Crystal record: Pd4SnSb (P4mm)

This crystal was modelled from Ag4SnSb (Pm) by replacing Ag by Pd.

How was it computed?
The geometry is from PBEsol (our DFT code, 420 eV cutoff) under symmetry constraints. Values from the hybrid HSE06 (our DFT code), the machine-learned potential SevenNet-l3i5 and r2SCAN (our DFT code) follow a separate relaxation.

Computing times, on virtual CPUs of a shared AMD EPYC server
Method | k-points | One run
PBEsol (our DFT code) | 9×9×5 | 32 s on 1 CPU
r2SCAN (our DFT code) | 9×9×5 | 36 s on 1 CPU
OFR2 (VASP) | 9×9×5 | not given
HSE06 (our DFT code) | 7×7×4 | 97 s on 2 CPUs
SevenNet-l3i5 | n/a | under 1 s on 1 CPU
One run is the wall time to compute the 6-atom cell from scratch, at fixed geometry with those k-points, plus any analysis of its bands, orbitals and charges, which differs between methods.

A machine-learned potential finds that this structure, once disturbed, distorts and gains at least 30 meV per atom. HSE06 tends to make a metal's bands too wide and its moments too large, so a GGA is often nearer to measurement. The density of states is a broadened average over interpolated bands, and can be 20% or more from the value at the Fermi level itself.

What does the calculation predict?
Property | PBEsol | HSE06 | SevenNet-l3i5 | r2SCAN
Formation energy (eV/atom) | −0.465 | −0.631 | −0.485 | −0.450
Volume per atom (Å³) | 17.37 | 17.69 | 18.18 | 17.80
Density of states at E_F (states/eV per atom) | 0.47 | 0.34 | n/a | 0.45
Highest phonon at Γ (cm⁻¹) | 206 | 205 | 190 | 199

It has no band gap in PBEsol, and the states at the Fermi level are mainly Pd d and Sb p. It has none in HSE06 either.

What is known of its stability?
At 0 K, PBEsol finds it unstable against strain.

Where are the atoms?
The crystal is tetragonal (P4mm). Its primitive cell in extended XYZ format, in Å:
6
Lattice="3.9706 0 0.0702 0 3.9713 0 -0.1169 0 6.6085" pbc="T T T"
Pd 3.852 0 6.673
Pd 1.905 0 4.478
Pd 3.93 1.986 2.239
Pd 1.866 1.986 6.638
Sn 1.951 0 1.87
Sb 3.884 1.986 4.844